Crystal record: Ca3NbO4 (Pm-3m)

Ca3NbO4 was built from Ca3VO4 (Pm-3m; itself made from Mg3VO4 by substitution) by replacing V by Nb.

How was it computed?
We optimised the atoms and lattice with plane-wave PBEsol, keeping the symmetry. For comparison we relaxed it with the machine-learned potential PET-OMat-S.

Computing times, on virtual CPUs of a shared Intel Xeon (Granite Rapids) server
Method | k-points | One run
PBEsol | 7×7×7 | 14 s on 1 CPU
HSEsol | 4×4×4 | 2.6 min on 2 CPUs
PET-OMat-S | n/a | under 1 s on 1 CPU
One run is the wall time to compute the 16-atom cell from scratch, at fixed geometry with those k-points, plus any analysis of its bands, orbitals and charges, which differs between methods.

What does the calculation predict?
Property | PBEsol | PET-OMat-S
Formation energy (eV/atom) | −2.548 | n/a
Volume per atom (Å³) | 12.38 | 13.35
Bulk modulus (GPa) | 149 | 104
Shear modulus (GPa) | 90 | 77
Debye temperature from elasticity (K) | 627 | 585

It has no band gap in PBEsol, and the states at the Fermi level are mainly Nb d.

What is known of its stability?
At 0 K, PBEsol finds no imaginary vibration at the zone centre.

Where are the atoms?
The crystal is cubic (Pm-3m). Its 16-atom cell in extended XYZ format, in Å:
16
Lattice="4.6263 4.6263 0 4.6263 0 4.6263 4.6263 -4.6263 0" pbc="T T T"
O 2.313 0 0
O 6.939 -2.313 2.313
O 9.253 0 2.313
O 4.626 -2.313 0
O 6.939 0 0
O 6.939 2.313 2.313
O 4.626 0 2.313
O 4.626 2.313 0
Ca 4.626 -2.313 2.313
Ca 2.313 0 2.313
Ca 2.313 2.313 0
Ca 4.626 2.313 2.313
Ca 6.939 0 2.313
Ca 2.313 -2.313 0
Nb 0 0 0
Nb 4.626 0 0